Relaxed structures: La2O3

In La2O3, one O atom in 18 (6-fold site) was replaced by S or Se. All runs used one cell of 30 atoms, in which the atoms and the lattice relaxed.

La2O3 (P-3m1), relaxed in r2SCAN+D3(BJ):
{"group": "P-3m1", "cell": {"a": 3.928, "c": 6.084}, "sites": [["La", "2d", "1/3", "2/3", 0.2453], ["O", "1a", 0, 0, 0], ["O", "2d", "1/3", "2/3", 0.6466]]}

S substituting for O (6-fold site) in La2O3 (P-3m1), 1 in 18, relaxed in HSE06:
{"group": "P-31m", "cell": {"a": 6.832, "c": 12.564}, "sites": [["La", "6k", 0, 0.3319, 0.6199], ["La", "6k", 0, 0.3457, 0.1342], ["O", "1b", 0, 0, 0.5], ["O", "2c", "1/3", "2/3", 0], ["O", "2d", "1/3", "2/3", 0.5], ["O", "6k", 0, 0.328, 0.8133], ["O", "6k", 0, 0.3371, 0.3283], ["S", "1a", 0, 0, 0]]}

S substituting for O (6-fold site) in La2O3 (P-3m1), 1 in 18, relaxed in PBEsol:
{"group": "P-31m", "cell": {"a": 6.804, "c": 12.381}, "sites": [["La", "6k", 0, 0.3317, 0.6187], ["La", "6k", 0, 0.3461, 0.1335], ["O", "1b", 0, 0, 0.5], ["O", "2c", "1/3", "2/3", 0], ["O", "2d", "1/3", "2/3", 0.5], ["O", "6k", 0, 0.3269, 0.8134], ["O", "6k", 0, 0.3374, 0.3288], ["S", "1a", 0, 0, 0]]}

S substituting for O (6-fold site) in La2O3 (P-3m1), 1 in 18, relaxed in r2SCAN:
{"group": "P-31m", "cell": {"a": 6.858, "c": 12.556}, "sites": [["La", "6k", 0, 0.3318, 0.6191], ["La", "6k", 0, 0.3461, 0.1339], ["O", "1b", 0, 0, 0.5], ["O", "2c", "1/3", "2/3", 0], ["O", "2d", "1/3", "2/3", 0.5], ["O", "6k", 0, 0.3278, 0.8133], ["O", "6k", 0, 0.3372, 0.3288], ["S", "1a", 0, 0, 0]]}

S substituting for O (6-fold site) in La2O3 (P-3m1), 1 in 18, relaxed in r2SCAN+D3(BJ):
{"group": "P-31m", "cell": {"a": 6.842, "c": 12.478}, "sites": [["La", "6k", 0, 0.3317, 0.3814], ["La", "6k", 0, 0.3463, 0.8664], ["O", "1b", 0, 0, 0.5], ["O", "2c", "1/3", "2/3", 0], ["O", "2d", "1/3", "2/3", 0.5], ["O", "6k", 0, 0.3274, 0.1866], ["O", "6k", 0, 0.3373, 0.6709], ["S", "1a", 0, 0, 0]]}

Se substituting for O (6-fold site) in La2O3 (P-3m1), 1 in 18, relaxed in HSE06:
{"group": "P-31m", "cell": {"a": 6.847, "c": 12.641}, "sites": [["La", "6k", 0, 0.3315, 0.3812], ["La", "6k", 0, 0.349, 0.8629], ["O", "1b", 0, 0, 0.5], ["O", "2c", "1/3", "2/3", 0], ["O", "2d", "1/3", "2/3", 0.5], ["O", "6k", 0, 0.3269, 0.1893], ["O", "6k", 0, 0.3379, 0.6702], ["Se", "1a", 0, 0, 0]]}

Se substituting for O (6-fold site) in La2O3 (P-3m1), 1 in 18, relaxed in PBEsol:
{"group": "P-31m", "cell": {"a": 6.817, "c": 12.464}, "sites": [["La", "6k", 0, 0.3313, 0.6176], ["La", "6k", 0, 0.3495, 0.1365], ["O", "1b", 0, 0, 0.5], ["O", "2c", "1/3", "2/3", 0], ["O", "2d", "1/3", "2/3", 0.5], ["O", "6k", 0, 0.3256, 0.8107], ["O", "6k", 0, 0.3383, 0.3304], ["Se", "1a", 0, 0, 0]]}

Se substituting for O (6-fold site) in La2O3 (P-3m1), 1 in 18, relaxed in r2SCAN:
{"group": "P-31m", "cell": {"a": 6.872, "c": 12.635}, "sites": [["La", "6k", 0, 0.3315, 0.618], ["La", "6k", 0, 0.3495, 0.1369], ["O", "1b", 0, 0, 0.5], ["O", "2c", "1/3", "2/3", 0], ["O", "2d", "1/3", "2/3", 0.5], ["O", "6k", 0, 0.3267, 0.8106], ["O", "6k", 0, 0.3381, 0.3304], ["Se", "1a", 0, 0, 0]]}

Se substituting for O (6-fold site) in La2O3 (P-3m1), 1 in 18, relaxed in r2SCAN+D3(BJ):
{"group": "P-31m", "cell": {"a": 6.855, "c": 12.559}, "sites": [["La", "6k", 0, 0.3314, 0.6175], ["La", "6k", 0, 0.3497, 0.1366], ["O", "1b", 0, 0, 0.5], ["O", "2c", "1/3", "2/3", 0], ["O", "2d", "1/3", "2/3", 0.5], ["O", "6k", 0, 0.3263, 0.8107], ["O", "6k", 0, 0.3382, 0.3307], ["Se", "1a", 0, 0, 0]]}
